Relaxed structures: LaTeSe2O

Biaxial strain was applied to LaTeSe2O in the (001) plane. Positive strain is tensile. Indices refer to the conventional cell of the ordered crystal (P4/nmm). The atoms and the rest of the lattice relaxed, so that the only stress is the imposed one.

LaTeSe2O (P4/nmm), +0.75% biaxial strain in the (001) plane, relaxed in r2SCAN (VASP):
{"group": "P4/nmm", "origin": 2, "cell": {"a": 4.182, "c": 13.818}, "sites": [["La", "2c", 0.25, 0.25, 0.913], ["O", "2a", 0.25, 0.75, 0], ["Se", "2c", 0.25, 0.25, 0.1941], ["Se", "2c", 0.25, 0.25, 0.6115], ["Te", "2c", 0.25, 0.25, 0.3786]]}

LaTeSe2O (P4/nmm), +0.75% biaxial strain in the (001) plane, relaxed in PBEsol (VASP):
{"group": "P4/nmm", "origin": 2, "cell": {"a": 4.14, "c": 13.625}, "sites": [["La", "2c", 0.25, 0.25, 0.9122], ["O", "2a", 0.25, 0.75, 0], ["Se", "2c", 0.25, 0.25, 0.1932], ["Se", "2c", 0.25, 0.25, 0.6091], ["Te", "2c", 0.25, 0.25, 0.3815]]}

LaTeSe2O (P4/nmm), +1.5% biaxial strain in the (001) plane, relaxed in r2SCAN (VASP):
{"group": "P4/nmm", "origin": 2, "cell": {"a": 4.213, "c": 13.753}, "sites": [["La", "2c", 0.25, 0.25, 0.9135], ["O", "2a", 0.25, 0.75, 0], ["Se", "2c", 0.25, 0.25, 0.1933], ["Se", "2c", 0.25, 0.25, 0.6118], ["Te", "2c", 0.25, 0.25, 0.3786]]}

LaTeSe2O (P4/nmm), +1.5% biaxial strain in the (001) plane, relaxed in PBEsol (VASP):
{"group": "P4/nmm", "origin": 2, "cell": {"a": 4.171, "c": 13.564}, "sites": [["La", "2c", 0.25, 0.25, 0.9127], ["O", "2a", 0.25, 0.75, 0], ["Se", "2c", 0.25, 0.25, 0.1923], ["Se", "2c", 0.25, 0.25, 0.6097], ["Te", "2c", 0.25, 0.25, 0.3813]]}

LaTeSe2O (P4/nmm), +2.25% biaxial strain in the (001) plane, relaxed in r2SCAN (VASP):
{"group": "P4/nmm", "origin": 2, "cell": {"a": 4.244, "c": 13.691}, "sites": [["La", "2c", 0.25, 0.25, 0.9139], ["O", "2a", 0.25, 0.75, 0], ["Se", "2c", 0.25, 0.25, 0.1923], ["Se", "2c", 0.25, 0.25, 0.6127], ["Te", "2c", 0.25, 0.25, 0.3783]]}

LaTeSe2O (P4/nmm), +2.25% biaxial strain in the (001) plane, relaxed in PBEsol (VASP):
{"group": "P4/nmm", "origin": 2, "cell": {"a": 4.201, "c": 13.502}, "sites": [["La", "2c", 0.25, 0.25, 0.9132], ["O", "2a", 0.25, 0.75, 0], ["Se", "2c", 0.25, 0.25, 0.1913], ["Se", "2c", 0.25, 0.25, 0.6105], ["Te", "2c", 0.25, 0.25, 0.381]]}

LaTeSe2O (P4/nmm), +2.25% biaxial strain in the (001) plane, other dimensions held, relaxed in r2SCAN (VASP):
{"group": "P4/nmm", "origin": 2, "cell": {"a": 4.244, "c": 13.881}, "sites": [["La", "2c", 0.25, 0.25, 0.9147], ["O", "2a", 0.25, 0.75, 0], ["Se", "2c", 0.25, 0.25, 0.1928], ["Se", "2c", 0.25, 0.25, 0.6124], ["Te", "2c", 0.25, 0.25, 0.3769]]}

LaTeSe2O (P4/nmm), +2.25% biaxial strain in the (001) plane, other dimensions held, relaxed in PBEsol (VASP):
{"group": "P4/nmm", "origin": 2, "cell": {"a": 4.201, "c": 13.688}, "sites": [["La", "2c", 0.25, 0.25, 0.9141], ["O", "2a", 0.25, 0.75, 0], ["Se", "2c", 0.25, 0.25, 0.1925], ["Se", "2c", 0.25, 0.25, 0.6088], ["Te", "2c", 0.25, 0.25, 0.3806]]}
